Tetragonal HfMn2As2 from first principles

This crystal was built from ZrMn2P2 (I4/mmm) by replacing Zr by Hf, then replacing P by As.

r2SCAN: meta-GGA DFT (VASP), gave the structure
PBEsol: plane-wave DFT (VASP), relaxed for itself
RPA@r2SCAN: random-phase approximation (VASP), at the r2SCAN geometry
PET-OMat-S: machine-learned potential, relaxed for itself

Computing times, on virtual CPUs of a shared Intel Xeon server
Method | k-points | One run
r2SCAN (VASP) | 10×10×10 | not given
r2SCAN (GPAW) | 10×10×10 | 8.7 min on 2 CPUs
PBEsol (VASP) | 10×10×10 | not given
OFR2 (VASP) | 10×10×10 | not given
revTPSS (VASP) | 10×10×10 | not given
RPA@r2SCAN (VASP) | n/a | not given
PET-OMat-S | n/a | under 1 s on 1 CPU
PBEsol+DMFT (w2dynamics) | 10×10×10 | not given
One run is the wall time to compute the 5-atom cell from scratch, at fixed geometry with those k-points, plus any analysis of its bands, orbitals and charges, which differs between methods. The RPA's time for a cell covers about twenty starts of its program, on the primitive cell and several k-meshes, which count as one run. DMFT's k-points and times are for primitive cells, which can have fewer atoms, and one run covers its bands and all the iterations of its loop.

The properties listed below are for a state with no moment on Mn. The formation energy's elemental references include antiferromagnetic fcc Mn. The RPA's numerical error is about 5 meV per atom in a crystal with a clear gap and 15 in one without, or at times three times that, so it doesn't resolve smaller differences. Its formation energies count from magnetic elements whose own energies can be 0.1 to 0.2 eV per atom off. The density of states is a broadened average over interpolated bands, and can be 20% or more from the value at the Fermi level itself.

The crystal is tetragonal (I4/mmm). Its primitive cell in fractional coordinates:
a, b, c = 3.991, 3.991, 5.418 Å; α, β, γ = 111.61°, 68.39°, 90°
As 0.3675 0.6325 0.265
As 0.6325 0.3675 0.735
Mn 0.75 0.75 0.5
Mn 0.25 0.25 0.5
Hf 0 0 0

Property | r2SCAN | PBEsol | RPA@r2SCAN | PET-OMat-S
Formation energy (eV/atom) | −0.140 | −0.354 | −0.278 | −0.298
Volume per atom (Å³) | 14.73 | 14.57 | n/a | 15.03
Bulk modulus (GPa) | n/a | n/a | n/a | 172
Density of states within 0.4 eV of E_F (states/eV per atom) | 0.77 | 0.86 | n/a | n/a

It has no band gap in r2SCAN, and the states at the Fermi level are mainly Mn d. Dynamical mean-field theory (PBEsol+DMFT in w2dynamics; U = 6 eV and J = 0.76 eV on Mn d; a static U of 2 eV on As p) describes the paramagnet at 600 K. Such results depend on U and J, and some true Mott insulators stay metals. The paramagnet is a Fermi liquid. It has a mass enhancement of 1.5 and no large unscreened d moment.

At 0 K, PET-OMat-S finds it unstable, with imaginary vibration in a supercell of 40 atoms (down to 56i cm⁻¹).